Relaxed structures: AuIn2Sn2Sb

In AuIn2Sn2Sb, every In atom was replaced by Pd or Ag. Each began in the structure of AuIn2Sn2Sb, and the atoms and the lattice relaxed within its symmetry.

AuIn2Sn2Sb (R-3m), relaxed in rMS-RPBEl (VASP):
{"group": "R-3m", "cell": {"a": 5.409, "c": 18.168}, "sites": [["Au", "3a", 0, 0, 0], ["In", "6c", 0, 0, 0.3301], ["Sb", "3b", 0, 0, 0.5], ["Sn", "6c", 0, 0, 0.1487]]}

AuPd2Sn2Sb (R-3m), unstable to distortion according to a learned potential, relaxed in PBEsol (our DFT code):
{"group": "R-3m", "cell": {"a": 4.526, "c": 21.633}, "sites": [["Au", "3a", 0, 0, 0], ["Pd", "6c", 0, 0, 0.3739], ["Sb", "3b", 0, 0, 0.5], ["Sn", "6c", 0, 0, 0.2471]]}

AuPd2Sn2Sb (R-3m), unstable to distortion according to a learned potential, relaxed in rMS-RPBEl (VASP):
{"group": "R-3m", "cell": {"a": 4.553, "c": 21.685}, "sites": [["Au", "3a", 0, 0, 0], ["Pd", "6c", 0, 0, 0.3743], ["Sb", "3b", 0, 0, 0.5], ["Sn", "6c", 0, 0, 0.2471]]}

AuPd2Sn2Sb (R-3m), unstable to distortion according to a learned potential, relaxed in r2SCAN+SOC (our DFT code):
{"group": "R-3m", "cell": {"a": 4.566, "c": 21.712}, "sites": [["Au", "3a", 0, 0, 0], ["Pd", "6c", 0, 0, 0.3736], ["Sb", "3b", 0, 0, 0.5], ["Sn", "6c", 0, 0, 0.2471]]}

AuAg2Sn2Sb (R-3m), unstable to distortion according to a learned potential, relaxed in PBEsol (our DFT code):
{"group": "R-3m", "cell": {"a": 5.338, "c": 16.617}, "sites": [["Ag", "6c", 0, 0, 0.3329], ["Au", "3a", 0, 0, 0], ["Sb", "3b", 0, 0, 0.5], ["Sn", "6c", 0, 0, 0.1634]]}

AuAg2Sn2Sb (R-3m), unstable to distortion according to a learned potential, relaxed in rMS-RPBEl (VASP):
{"group": "R-3m", "cell": {"a": 5.402, "c": 16.733}, "sites": [["Ag", "6c", 0, 0, 0.3325], ["Au", "3a", 0, 0, 0], ["Sb", "3b", 0, 0, 0.5], ["Sn", "6c", 0, 0, 0.1617]]}

AuAg2Sn2Sb (R-3m), unstable to distortion according to a learned potential, relaxed in r2SCAN+SOC (our DFT code):
{"group": "R-3m", "cell": {"a": 5.426, "c": 16.738}, "sites": [["Ag", "6c", 0, 0, 0.3318], ["Au", "3a", 0, 0, 0], ["Sb", "3b", 0, 0, 0.5], ["Sn", "6c", 0, 0, 0.1609]]}

AuPd2Sn2Sb (R-3m), held on the lattice of AuIn2Sn2Sb, relaxed in r2SCAN (our DFT code):
{"group": "R-3m", "cell": {"a": 5.425, "c": 18.184}, "sites": [["Au", "3a", 0, 0, 0], ["Pd", "6c", 0, 0, 0.3532], ["Sb", "3b", 0, 0, 0.5], ["Sn", "6c", 0, 0, 0.1444]]}

AuPd2Sn2Sb (R-3m), held on the lattice of AuIn2Sn2Sb, relaxed in PBEsol (our DFT code):
{"group": "R-3m", "cell": {"a": 5.377, "c": 17.962}, "sites": [["Au", "3a", 0, 0, 0], ["Pd", "6c", 0, 0, 0.3499], ["Sb", "3b", 0, 0, 0.5], ["Sn", "6c", 0, 0, 0.1469]]}

AuPd2Sn2Sb (R-3m), held on the lattice of AuIn2Sn2Sb, relaxed in rMS-RPBEl (VASP):
{"group": "R-3m", "cell": {"a": 5.409, "c": 18.173}, "sites": [["Au", "3a", 0, 0, 0], ["Pd", "6c", 0, 0, 0.354], ["Sb", "3b", 0, 0, 0.5], ["Sn", "6c", 0, 0, 0.1443]]}

AuPd2Sn2Sb (R-3m), held on the lattice of AuIn2Sn2Sb, relaxed in r2SCAN+SOC (our DFT code):
{"group": "R-3m", "cell": {"a": 5.414, "c": 18.195}, "sites": [["Au", "3a", 0, 0, 0], ["Pd", "6c", 0, 0, 0.3531], ["Sb", "3b", 0, 0, 0.5], ["Sn", "6c", 0, 0, 0.1438]]}
